Relaxed structures: Sb2AsS2

In Sb2AsS2, one As atom in 6 was replaced by C, Al or Bi. All runs used one cell of 30 atoms, in which the atoms and the lattice relaxed.

Sb2AsS2 (C2/m), relaxed in BEEF-vdW (VASP):
{"group": "C2/m", "cell": {"a": 11.207, "b": 4.01, "c": 12.929, "beta": 115.06}, "sites": [["As", "4i", 0.1162, 0, 0.5127], ["S", "4i", 0.0359, 0.5, 0.7375], ["S", "4i", 0.1731, 0.5, 0.0716], ["Sb", "4i", 0.0947, 0, 0.8979], ["Sb", "4i", 0.2171, 0.5, 0.6706]]}

Sb2AsS2 (C2/m), relaxed in r2SCAN+D3(BJ)-ATM (our DFT code):
{"group": "C2/m", "cell": {"a": 10.912, "b": 3.947, "c": 12.585, "beta": 114.58}, "sites": [["As", "4i", 0.1165, 0, 0.512], ["S", "4i", 0.0344, 0.5, 0.7374], ["S", "4i", 0.1749, 0.5, 0.0739], ["Sb", "4i", 0.0905, 0, 0.8989], ["Sb", "4i", 0.2192, 0.5, 0.6697]]}

Sb2AsS2 (C2/m), relaxed in HSE06+D3(BJ) (our DFT code):
{"group": "C2/m", "cell": {"a": 10.508, "b": 3.913, "c": 12.043, "beta": 114.62}, "sites": [["As", "4i", 0.119, 0, 0.5098], ["S", "4i", 0.0275, 0.5, 0.7335], ["S", "4i", 0.1767, 0.5, 0.0796], ["Sb", "4i", 0.083, 0, 0.8978], ["Sb", "4i", 0.2269, 0.5, 0.6725]]}

C substituting for As in Sb2AsS2 (C2/m), 1 in 6, relaxed in r2SCAN+D3(BJ) (our DFT code):
30
Lattice="-5.3836 5.8648 0.0618 -5.3836 -5.8648 0.0618 5.3036 0 11.3354" pbc="T T T"
S -1.48 -1.993 0.903
S -1.48 1.993 0.903
S -6.886 0 0.952
Sb -3.899 -1.963 1.175
Sb -3.899 1.963 1.175
Sb -9.295 0 1.259
S -3.648 0 3.036
S -3.705 -3.925 3.062
S -3.705 3.925 3.062
Sb -1.275 0 3.696
Sb -6.723 -1.904 3.89
Sb -6.723 1.904 3.89
As -1.515 -1.925 5.543
As -1.515 1.925 5.543
As -3.917 -1.983 5.843
As -7.134 0 5.761
As -3.917 1.983 5.843
C 1.846 0 6.255
Sb 1.232 -1.717 7.417
Sb 1.232 1.717 7.417
Sb -4.228 0 7.649
S -1.79 -3.888 8.439
S -1.853 0 8.402
S -1.79 3.888 8.439
Sb 3.835 0 10.16
Sb -1.576 -1.956 10.251
Sb -1.576 1.956 10.251
S 1.418 0 10.537
S -3.993 -1.975 10.567
S -3.993 1.975 10.567

C substituting for As in Sb2AsS2 (C2/m), 1 in 6, relaxed in rVV10 (our DFT code):
30
Lattice="-5.4499 6.0004 0.0476 -5.4499 -6.0004 0.0476 5.4012 0 11.5282" pbc="T T T"
S -1.471 -2.038 0.92
S -1.471 2.038 0.92
S -6.935 0 0.954
Sb -3.938 -2.007 1.204
Sb -3.938 2.007 1.204
Sb -9.388 0 1.261
S -3.773 -4.012 3.119
S -3.71 0 3.104
S -3.773 4.012 3.119
Sb -1.27 0 3.741
Sb -6.797 -1.956 3.913
Sb -6.797 1.956 3.913
As -1.503 -1.97 5.63
As -1.503 1.97 5.63
As -7.207 0 5.829
As -3.969 -2.031 5.915
As -3.969 2.031 5.915
C 1.891 0 6.386
Sb 1.262 -1.757 7.553
Sb 1.262 1.757 7.553
Sb -4.262 0 7.772
S -1.756 -3.976 8.546
S -1.822 0 8.495
S -1.756 3.976 8.546
Sb 3.903 0 10.329
Sb -1.576 -2.005 10.378
Sb -1.576 2.005 10.378
S -4.039 -2.021 10.712
S 1.438 0 10.702
S -4.039 2.021 10.712

C substituting for As in Sb2AsS2 (C2/m), 1 in 6, relaxed in BEEF-vdW (VASP):
30
Lattice="-5.5521 5.9595 0.0355 -5.5521 -5.9595 0.0355 5.5291 0 11.6931" pbc="T T T"
S -1.526 -2.028 0.889
S -7.101 0 0.91
S -1.526 2.028 0.889
Sb -3.966 -1.993 1.198
Sb -3.966 1.993 1.198
Sb -9.53 0 1.252
S -3.796 -3.987 3.117
S -3.738 0 3.099
S -3.796 3.987 3.117
Sb -1.341 0 3.788
Sb -6.965 -1.938 3.942
Sb -6.965 1.938 3.942
As -1.547 -1.962 5.676
As -1.547 1.962 5.676
As -7.327 0 5.866
As -3.994 -2.019 6.005
As -3.994 2.019 6.005
C 1.985 0 6.472
Sb 1.362 -1.735 7.657
Sb 1.362 1.735 7.657
Sb -4.263 0 7.864
S -1.877 0 8.645
S -1.817 -3.959 8.695
S -1.817 3.959 8.695
Sb -1.632 -1.992 10.536
Sb 3.953 0 10.476
Sb -1.632 1.992 10.536
S -4.069 -2.009 10.887
S 1.515 0 10.885
S -4.069 2.009 10.887

C substituting for As in Sb2AsS2 (C2/m), 1 in 6, relaxed in r2SCAN+D3(BJ)-ATM (our DFT code):
30
Lattice="-5.4057 5.868 0.0556 -5.4057 -5.868 0.0556 5.3392 0 11.3883" pbc="T T T"
S -1.489 -1.995 0.897
S -6.918 0 0.94
S -1.489 1.995 0.897
Sb -3.908 -1.964 1.176
Sb -3.908 1.964 1.176
Sb -9.327 0 1.255
S -3.657 0 3.041
S -3.712 -3.927 3.067
S -3.712 3.927 3.067
Sb -1.286 0 3.707
Sb -6.756 -1.905 3.896
Sb -6.756 1.905 3.896
As -1.517 -1.926 5.557
As -1.517 1.926 5.557
As -7.154 0 5.77
As -3.919 -1.985 5.865
As -3.919 1.985 5.865
C 1.875 0 6.288
Sb 1.257 -1.716 7.449
Sb 1.257 1.716 7.449
Sb -4.225 0 7.673
S -1.856 0 8.439
S -1.794 -3.891 8.478
S -1.794 3.891 8.478
Sb 3.855 0 10.205
Sb -1.58 -1.957 10.292
Sb -1.58 1.957 10.292
S -3.996 -1.975 10.616
S 1.438 0 10.59
S -3.996 1.975 10.616

C substituting for As in Sb2AsS2 (C2/m), 1 in 6, relaxed in HSE06+D3(BJ) (our DFT code):
30
Lattice="-5.2031 5.8114 0.0567 -5.2031 -5.8114 0.0567 5.1315 0 10.8877" pbc="T T T"
S -1.414 -1.977 0.921
S -1.414 1.977 0.921
S -6.636 0 0.956
Sb -3.826 -1.947 1.146
Sb -3.826 1.947 1.146
Sb -9.039 0 1.203
S -3.625 -3.889 2.979
S -3.556 0 2.962
S -3.625 3.889 2.979
Sb -1.165 0 3.529
Sb -6.44 -1.888 3.711
Sb -6.44 1.888 3.711
As -1.435 -1.905 5.35
As -1.435 1.905 5.35
As -3.826 -1.965 5.591
As -6.899 0 5.555
As -3.826 1.965 5.591
C 1.701 0 5.982
Sb 1.134 -1.711 7.154
Sb 1.134 1.711 7.154
Sb -4.15 0 7.37
S -1.74 0 8.018
S -1.669 -3.847 8.05
S -1.669 3.847 8.05
Sb 3.781 0 9.743
Sb -1.442 -1.936 9.82
Sb -1.442 1.936 9.82
S -3.853 -1.959 10.09
S 1.373 0 10.073
S -3.853 1.959 10.09

Al substituting for As in Sb2AsS2 (C2/m), 1 in 6, relaxed in r2SCAN+D3(BJ) (our DFT code):
30
Lattice="-5.4935 5.9804 0.0571 -5.4935 -5.9804 0.0571 5.4152 0 11.0303" pbc="T T T"
S -7.02 0 0.909
S -1.559 -2.052 0.955
S -1.559 2.052 0.955
Sb -3.953 -1.957 1.09
Sb -3.953 1.957 1.09
Sb -9.418 0 1.383
S -3.734 0 2.993
S -3.628 -4.276 3.317
S -3.628 4.276 3.317
Sb -1.38 0 3.62
Sb -6.6 -1.954 3.781
Sb -6.6 1.954 3.781
Al 1.816 0 5.166
As -1.551 -1.988 5.437
As -1.551 1.988 5.437
As -6.763 0 5.577
As -3.98 -1.979 5.703
As -3.98 1.979 5.703
Sb 1.021 -1.868 7.128
Sb 1.021 1.868 7.128
Sb -4.356 0 7.462
S -2.031 -4.076 8.169
S -1.936 0 8.212
S -2.031 4.076 8.169
Sb 3.869 0 9.761
Sb -1.669 -2.017 9.951
Sb -1.669 2.017 9.951
S -4.079 -2.027 10.341
S 1.402 0 10.337
S -4.079 2.027 10.341

Al substituting for As in Sb2AsS2 (C2/m), 1 in 6, relaxed in rVV10 (our DFT code):
30
Lattice="-5.5851 6.1127 0.0258 -5.5851 -6.1127 0.0258 5.5702 0 11.2231" pbc="T T T"
S -7.113 0 0.882
S -1.557 -2.091 0.951
S -1.557 2.091 0.951
Sb -4 -2.008 1.119
Sb -4 2.008 1.119
Sb -9.564 0 1.351
S -3.795 0 3.047
S -3.707 -4.363 3.352
S -3.707 4.363 3.352
Sb -1.374 0 3.637
Sb -6.725 -2.004 3.746
Sb -6.725 2.004 3.746
Al 1.885 0 5.352
As -1.526 -2.035 5.502
As -1.526 2.035 5.502
As -6.827 0 5.585
As -4.02 -2.018 5.752
As -4.02 2.018 5.752
Sb 1.087 -1.933 7.288
Sb 1.087 1.933 7.288
Sb -4.361 0 7.568
S -1.994 -4.168 8.246
S -1.994 4.168 8.246
S -1.89 0 8.287
Sb 3.98 0 9.925
Sb -1.65 -2.064 10.065
Sb -1.65 2.064 10.065
S 1.474 -4.042 10.444
S 1.474 4.042 10.444
S 1.467 0 10.505

Al substituting for As in Sb2AsS2 (C2/m), 1 in 6, relaxed in BEEF-vdW (VASP):
30
Lattice="-5.6825 6.0807 0.0235 -5.6825 -6.0807 0.0235 5.6723 0 11.3681" pbc="T T T"
S -1.619 -2.09 0.92
S -7.272 0 0.86
S -1.619 2.09 0.92
Sb -4.028 -1.979 1.11
Sb -4.028 1.979 1.11
Sb -9.682 0 1.419
S -3.792 0 3.05
S -3.714 -4.361 3.41
S -3.714 4.361 3.41
Sb -1.41 0 3.709
Sb -6.864 -1.988 3.813
Sb -6.864 1.988 3.813
Al 1.986 0 5.379
As -1.566 -2.023 5.568
As -6.925 0 5.65
As -1.566 2.023 5.568
As -4.051 -1.999 5.815
As -4.051 1.999 5.815
Sb 1.155 -1.917 7.328
Sb 1.155 1.917 7.328
Sb -4.392 0 7.64
S -2.091 -4.152 8.368
S -1.983 0 8.438
S -2.091 4.152 8.368
Sb 3.983 0 10.006
Sb -1.752 -2.052 10.227
Sb -1.752 2.052 10.227
S 1.507 -4.008 10.622
S 1.507 4.008 10.622
S 1.507 0 10.662

Al substituting for As in Sb2AsS2 (C2/m), 1 in 6, relaxed in r2SCAN+D3(BJ)-ATM (our DFT code):
30
Lattice="-5.5137 5.9864 0.0559 -5.5137 -5.9864 0.0559 5.4379 0 11.0726" pbc="T T T"
S -7.049 0 0.905
S -1.568 -2.056 0.952
S -1.568 2.056 0.952
Sb -3.961 -1.957 1.093
Sb -3.961 1.957 1.093
Sb -9.445 0 1.394
S -3.739 0 3
S -3.633 -4.283 3.33
S -3.633 4.283 3.33
Sb -1.388 0 3.636
Sb -6.628 -1.956 3.794
Sb -6.628 1.956 3.794
Al 1.835 0 5.189
As -1.556 -1.99 5.455
As -1.556 1.99 5.455
As -6.781 0 5.591
As -3.987 -1.98 5.721
As -3.987 1.98 5.721
Sb 1.031 -1.871 7.147
Sb 1.031 1.871 7.147
Sb -4.361 0 7.484
S -2.046 -4.081 8.201
S -1.949 0 8.248
S -2.046 4.081 8.201
Sb 3.874 0 9.79
Sb -1.685 -2.019 9.993
Sb -1.685 2.019 9.993
S -4.093 -2.03 10.388
S 1.409 0 10.382
S -4.093 2.03 10.388

Al substituting for As in Sb2AsS2 (C2/m), 1 in 6, relaxed in HSE06+D3(BJ) (our DFT code):
30
Lattice="-5.3123 5.9155 0.0506 -5.3123 -5.9155 0.0506 5.2457 0 10.6665" pbc="T T T"
S -6.769 0 0.922
S -1.498 -2.026 0.972
Sb -3.893 -1.944 1.043
Sb -3.893 1.944 1.043
S -1.498 2.026 0.972
Sb -9.169 0 1.298
S -3.679 0 2.915
S -3.574 -4.212 3.2
S -3.574 4.212 3.2
Sb -1.32 0 3.447
Sb -6.359 -1.926 3.614
Sb -6.359 1.926 3.614
Al 1.684 0 5.011
As -1.479 -1.968 5.254
As -1.479 1.968 5.254
As -6.554 0 5.405
As -3.881 -1.964 5.519
As -3.881 1.964 5.519
Sb 0.958 -1.847 6.96
Sb 0.958 1.847 6.96
Sb -4.242 0 7.255
S -1.877 -4.024 7.878
S -1.799 0 7.896
S -1.877 4.024 7.878
Sb 3.853 0 9.482
Sb -1.509 -2.003 9.588
Sb -1.509 2.003 9.588
S -3.923 -2.001 9.938
S -3.923 2.001 9.938
S 1.38 0 9.952

Bi substituting for As in Sb2AsS2 (C2/m), 1 in 6, relaxed in r2SCAN+D3(BJ) (our DFT code):
30
Lattice="-5.5033 5.9591 0.043 -5.5033 -5.9591 0.043 5.46 0 11.4171" pbc="T T T"
S -1.541 -1.948 0.84
S -1.541 1.948 0.84
S -7 0 0.934
Sb -3.961 -1.992 1.182
Sb -9.409 0 1.244
Sb -3.961 1.992 1.182
S -3.637 -3.946 3.038
S -3.765 0 3.022
S -3.637 3.946 3.038
Sb -6.746 -2.019 3.797
Sb -1.391 0 3.755
Sb -6.746 2.019 3.797
As -1.582 -1.982 5.582
As -6.917 0 5.557
As -1.582 1.982 5.582
Bi 1.396 0 5.75
As -3.993 -1.98 5.916
As -3.993 1.98 5.916
Sb -4.245 0 7.691
Sb 1.233 -2.113 7.776
Sb 1.233 2.113 7.776
S -1.881 -3.929 8.487
S -1.857 0 8.477
S -1.881 3.929 8.487
Sb -1.584 -1.983 10.298
Sb 3.895 0 10.309
Sb -1.584 1.983 10.298
S 1.475 0 10.604
S -3.997 -1.952 10.687
S -3.997 1.952 10.687

Bi substituting for As in Sb2AsS2 (C2/m), 1 in 6, relaxed in rVV10 (our DFT code):
30
Lattice="-5.5653 6.1047 0.0272 -5.5653 -6.1047 0.0272 5.5556 0 11.5707" pbc="T T T"
S -1.524 -1.996 0.851
S -7.049 0 0.936
S -1.524 1.996 0.851
Sb -3.991 -2.041 1.201
Sb -3.991 2.041 1.201
Sb -9.506 0 1.253
S -3.699 -4.044 3.092
S -3.825 0 3.071
S -3.699 4.044 3.092
Sb -6.803 -2.069 3.807
Sb -1.386 0 3.776
Sb -6.803 2.069 3.807
As -6.957 0 5.608
As -1.565 -2.028 5.651
As -1.565 2.028 5.651
Bi 1.418 0 5.831
As -4.042 -2.026 5.973
As -4.042 2.026 5.973
Sb -4.283 0 7.791
Sb 1.26 -2.164 7.892
Sb 1.26 2.164 7.892
S -1.827 0 8.546
S -1.85 -4.025 8.552
S -1.85 4.025 8.552
Sb -1.58 -2.029 10.403
Sb 3.962 0 10.411
Sb -1.58 2.029 10.403
S 1.497 0 10.723
S -4.04 -2 10.794
S -4.04 2 10.794

Bi substituting for As in Sb2AsS2 (C2/m), 1 in 6, relaxed in BEEF-vdW (VASP):
30
Lattice="-5.6756 6.0609 0.011 -5.6756 -6.0609 0.011 5.7002 0 11.7612" pbc="T T T"
S -1.579 -1.974 0.812
S -1.579 1.974 0.812
S -7.205 0 0.883
Sb -4.015 -2.023 1.211
Sb -9.628 0 1.224
Sb -4.015 2.023 1.211
S -3.71 -4.005 3.096
S -3.829 0 3.08
S -3.71 4.005 3.096
Sb -6.973 -2.058 3.844
Sb -1.432 0 3.845
Sb -6.973 2.058 3.844
As -7.123 0 5.642
As -1.606 -2.014 5.714
As -1.606 2.014 5.714
Bi 1.478 0 5.937
As -4.069 -2.007 6.066
As -4.069 2.007 6.066
Sb -4.293 0 7.89
Sb 1.346 -2.161 8.005
Sb 1.346 2.161 8.005
S -1.919 -3.984 8.709
S -1.887 0 8.7
S -1.919 3.984 8.709
Sb -1.634 -2.019 10.551
Sb 4.012 0 10.607
Sb -1.634 2.019 10.551
S 1.578 0 10.941
S -4.06 -1.983 10.993
S -4.06 1.983 10.993

Bi substituting for As in Sb2AsS2 (C2/m), 1 in 6, relaxed in r2SCAN+D3(BJ)-ATM (our DFT code):
30
Lattice="-5.5209 5.9633 0.0377 -5.5209 -5.9633 0.0377 5.4889 0 11.468" pbc="T T T"
S -1.546 -1.949 0.833
S -1.546 1.949 0.833
S -7.023 0 0.922
Sb -3.965 -1.994 1.184
Sb -9.43 0 1.238
Sb -3.965 1.994 1.184
S -3.641 -3.949 3.042
S -3.767 0 3.027
S -3.641 3.949 3.042
Sb -6.771 -2.021 3.806
Sb -1.396 0 3.771
Sb -6.771 2.021 3.806
As -1.585 -1.984 5.6
As -6.94 0 5.566
As -1.585 1.984 5.6
Bi 1.405 0 5.778
As -3.997 -1.98 5.941
As -3.997 1.98 5.941
Sb -4.242 0 7.719
Sb 1.25 -2.116 7.808
Sb 1.25 2.116 7.808
S -1.885 -3.932 8.522
S -1.858 0 8.513
S -1.885 3.932 8.522
Sb -1.586 -1.986 10.337
Sb -1.586 1.986 10.337
Sb 3.909 0 10.352
S -3.997 -1.953 10.733
S 1.491 0 10.656
S -3.997 1.953 10.733

Bi substituting for As in Sb2AsS2 (C2/m), 1 in 6, relaxed in HSE06+D3(BJ) (our DFT code):
30
Lattice="-5.3169 5.9098 0.0505 -5.3169 -5.9098 0.0505 5.256 0 10.9626" pbc="T T T"
S -1.484 -1.927 0.864
S -1.484 1.927 0.864
S -6.755 0 0.978
Sb -3.902 -1.98 1.143
Sb -3.902 1.98 1.143
Sb -9.158 0 1.222
S -3.706 0 2.941
S -3.566 -3.909 2.956
S -3.566 3.909 2.956
Sb -6.464 -2.003 3.639
Sb -1.314 0 3.568
Sb -6.464 2.003 3.639
As -1.505 -1.963 5.391
As -6.645 0 5.383
As -1.505 1.963 5.391
Bi 1.328 0 5.514
As -3.903 -1.968 5.667
As -3.903 1.968 5.667
Sb -4.18 0 7.42
Sb 1.127 -2.089 7.503
Sb 1.127 2.089 7.503
S -1.783 -3.893 8.125
S -1.758 0 8.112
S -1.783 3.893 8.125
Sb -1.478 -1.962 9.886
Sb 3.814 0 9.9
Sb -1.478 1.962 9.886
S 1.399 0 10.123
S -3.888 -1.929 10.222
S -3.888 1.929 10.222
